Relaxed structures: La2O3

In La2O3 at 3 GPa, every La atom was replaced by P, Y or Sb. Each began in the structure of La2O3, and the atoms and the lattice relaxed at 3 GPa within its symmetry.

La2O3 (P-3m1), at 3 GPa, relaxed in PBE (VASP):
{"group": "P-3m1", "cell": {"a": 3.918, "c": 6.083}, "sites": [["La", "2d", "1/3", "2/3", 0.2454], ["O", "1a", 0, 0, 0], ["O", "2d", "1/3", "2/3", 0.6464]]}

P2O3 (P-3m1), at 3 GPa, relaxed in PBE (VASP):
{"group": "P-3m1", "cell": {"a": 3.731, "c": 4.442}, "sites": [["O", "1a", 0, 0, 0], ["O", "2d", "1/3", "2/3", 0.6185], ["P", "2d", "1/3", "2/3", 0.2513]]}

Y2O3 (P-3m1), at 3 GPa, relaxed in PBE (VASP):
{"group": "P-3m1", "cell": {"a": 3.652, "c": 5.829}, "sites": [["O", "1a", 0, 0, 0], ["O", "2d", "1/3", "2/3", 0.6469], ["Y", "2d", "1/3", "2/3", 0.2487]]}

Sb2O3 (P-3m1), at 3 GPa, relaxed in PBE (VASP):
{"group": "P-3m1", "cell": {"a": 3.789, "c": 5.66}, "sites": [["O", "1a", 0, 0, 0], ["O", "2d", "1/3", "2/3", 0.6285], ["Sb", "2d", "1/3", "2/3", 0.2413]]}
